Relaxed structures: InGaPAs

In InGaPAs, a fraction x of the Ga atoms was replaced by Al. Every composition used one cell of 16 atoms with 4 of these sites, and the atoms and the lattice relaxed.

In2AlGaP2As2 (C2), relaxed in PBEsol (VASP):
{"group": "C2", "cell": {"a": 12.916, "b": 5.762, "c": 5.759, "beta": 116.47}, "sites": [["Al", "2a", 0, 0.5127, 0], ["As", "4c", 0.1145, 0.2498, 0.365], ["Ga", "2b", 0, 0.987, 0.5], ["In", "4c", 0.25, 0, 0.2389], ["P", "4c", 0.1145, 0.7503, 0.8643]]}

InAlPAs (C2), relaxed in PBEsol (VASP):
{"group": "C2", "cell": {"a": 8.163, "b": 11.533, "c": 5.771, "beta": 134.98}, "sites": [["Al", "4c", 0.2372, 0.75, 0.9872], ["As", "2a", 0, 0.1358, 0], ["As", "2b", 0, 0.3641, 0.5], ["In", "4c", 0.25, 0.5, 0.4894], ["P", "2a", 0, 0.6355, 0], ["P", "2b", 0, 0.8645, 0.5]]}
